Trigonal ZrMo2AlN4 from first principles

This crystal was modelled from WMo2AlN4 (P3m1; itself made from WN by substitution) by replacing W by Zr.

r2SCAN: meta-GGA DFT (our DFT code), gave the structure
HSE06: hybrid DFT (our DFT code), at the r2SCAN geometry
PBEsol: plane-wave DFT (our DFT code), relaxed for itself
HISS+SOC: hybrid DFT (our DFT code), at the r2SCAN geometry

Computing times, on virtual CPUs of a shared AMD EPYC server
Method | k-points | One run
r2SCAN (our DFT code) | 14×14×3 | 64 s on 1 CPU
r2SCAN (GPAW) | 14×14×3 | not given
PBEsol (our DFT code) | 14×14×3 | 35 s on 1 CPU
MS1 (VASP) | 14×14×3 | not given
r2SCAN+SOC (our DFT code) | 14×14×3 | 2.4 min on 1 CPU
HSE06 (our DFT code) | 11×11×3 | 80 s on 4 CPUs
HISS+SOC (our DFT code) | 11×11×3 | 5.9 min on 12 CPUs
One run is the wall time to compute the 8-atom cell from scratch, at fixed geometry with those k-points, plus any analysis of its bands, orbitals and charges, which differs between methods.

HSE06 tends to make a metal's bands too wide and its moments too large, so a GGA is often nearer to measurement. HISS+SOC tends to make a metal's bands too wide and its moments too large, so a GGA is often nearer to measurement. HISS is a doubly range-separated hybrid on PBE, with exact exchange only at middle range. The density of states is a broadened average over interpolated bands, and can be 20% or more from the value at the Fermi level itself.

The crystal is trigonal (P3m1). Its primitive cell in extended XYZ format, in Å:
8
Lattice="3.1502 0 0 -1.5751 2.7281 0 0 0 11.546" pbc="T T T"
N 0 1.819 0.25
N 1.575 0.909 2.749
N 0 1.819 5.887
N 1.575 0.909 8.806
Al 0 1.819 2.107
Mo 0 1.819 7.869
Mo 1.575 0.909 10.716
Zr 1.575 0.909 4.915

At 0 K, PBEsol finds an imaginary vibration in a supercell of 400 atoms, which may only come from too few k-points.

Formation energy (eV/atom): r2SCAN gives −0.750, PBEsol gives −0.732
Volume per atom (Å³): r2SCAN gives 12.40, PBEsol gives 12.22
Bulk modulus (GPa): PBEsol gives 209
Density of states at E_F (states/eV per atom): r2SCAN gives 0.40, HSE06 gives 0.30, PBEsol gives 0.43, HISS+SOC gives 0.25
Shear modulus (GPa): PBEsol gives 48
Debye temperature from elasticity (K): PBEsol gives 406
Highest phonon at Γ (cm⁻¹): PBEsol gives 778

It has no band gap in r2SCAN, and the states at the Fermi level are mainly Mo d. It has none in HSE06 or HISS+SOC either.